Relaxed structures: InAlPAs

Hydrostatic pressure was applied to InAlPAs. The atoms and the lattice relaxed at each pressure.

InAlPAs (R3m), relaxed in optB86b-vdW (VASP):
{"group": "R3m", "cell": {"a": 4.113, "c": 20.096}, "sites": [["Al", "3a", 0, 0, 0.502], ["As", "3a", 0, 0, 0.1301], ["In", "3a", 0, 0, 0.9982], ["P", "3a", 0, 0, 0.6197]]}

InAlPAs (R3m), at 1 GPa, relaxed in r2SCAN (VASP):
{"group": "R3m", "cell": {"a": 4.077, "c": 19.931}, "sites": [["Al", "3a", 0, 0, 0.4981], ["As", "3a", 0, 0, 0.8699], ["In", "3a", 0, 0, 0.0017], ["P", "3a", 0, 0, 0.3803]]}

InAlPAs (R3m), at 1 GPa, relaxed in PBEsol (Quantum ESPRESSO):
{"group": "R3m", "cell": {"a": 4.068, "c": 19.864}, "sites": [["Al", "3a", 0, 0, 0.5019], ["As", "3a", 0, 0, 0.13], ["In", "3a", 0, 0, 0.9981], ["P", "3a", 0, 0, 0.62]]}

InAlPAs (R3m), at 1 GPa, relaxed in optB86b-vdW (VASP):
{"group": "R3m", "cell": {"a": 4.093, "c": 19.998}, "sites": [["Al", "3a", 0, 0, 0.5019], ["As", "3a", 0, 0, 0.1302], ["In", "3a", 0, 0, 0.9982], ["P", "3a", 0, 0, 0.6196]]}

InAlPAs (R3m), at 2 GPa, relaxed in r2SCAN (VASP):
{"group": "R3m", "cell": {"a": 4.06, "c": 19.846}, "sites": [["Al", "3a", 0, 0, 0.4981], ["As", "3a", 0, 0, 0.8698], ["In", "3a", 0, 0, 0.0017], ["P", "3a", 0, 0, 0.3804]]}

InAlPAs (R3m), at 2 GPa, relaxed in PBEsol (Quantum ESPRESSO):
{"group": "R3m", "cell": {"a": 4.051, "c": 19.777}, "sites": [["Al", "3a", 0, 0, 0.4982], ["As", "3a", 0, 0, 0.87], ["In", "3a", 0, 0, 0.0018], ["P", "3a", 0, 0, 0.38]]}

InAlPAs (R3m), at 2 GPa, relaxed in optB86b-vdW (VASP):
{"group": "R3m", "cell": {"a": 4.074, "c": 19.907}, "sites": [["Al", "3a", 0, 0, 0.5019], ["As", "3a", 0, 0, 0.1302], ["In", "3a", 0, 0, 0.9983], ["P", "3a", 0, 0, 0.6196]]}

InAlPAs (R3m), at 3 GPa, relaxed in r2SCAN (VASP):
{"group": "R3m", "cell": {"a": 4.044, "c": 19.767}, "sites": [["Al", "3a", 0, 0, 0.5018], ["As", "3a", 0, 0, 0.1302], ["In", "3a", 0, 0, 0.9984], ["P", "3a", 0, 0, 0.6196]]}

InAlPAs (R3m), at 3 GPa, relaxed in PBEsol (Quantum ESPRESSO):
{"group": "R3m", "cell": {"a": 4.034, "c": 19.694}, "sites": [["Al", "3a", 0, 0, 0.5018], ["As", "3a", 0, 0, 0.13], ["In", "3a", 0, 0, 0.9982], ["P", "3a", 0, 0, 0.6199]]}

InAlPAs (R3m), at 3 GPa, relaxed in optB86b-vdW (VASP):
{"group": "R3m", "cell": {"a": 4.056, "c": 19.821}, "sites": [["Al", "3a", 0, 0, 0.5018], ["As", "3a", 0, 0, 0.1302], ["In", "3a", 0, 0, 0.9984], ["P", "3a", 0, 0, 0.6196]]}
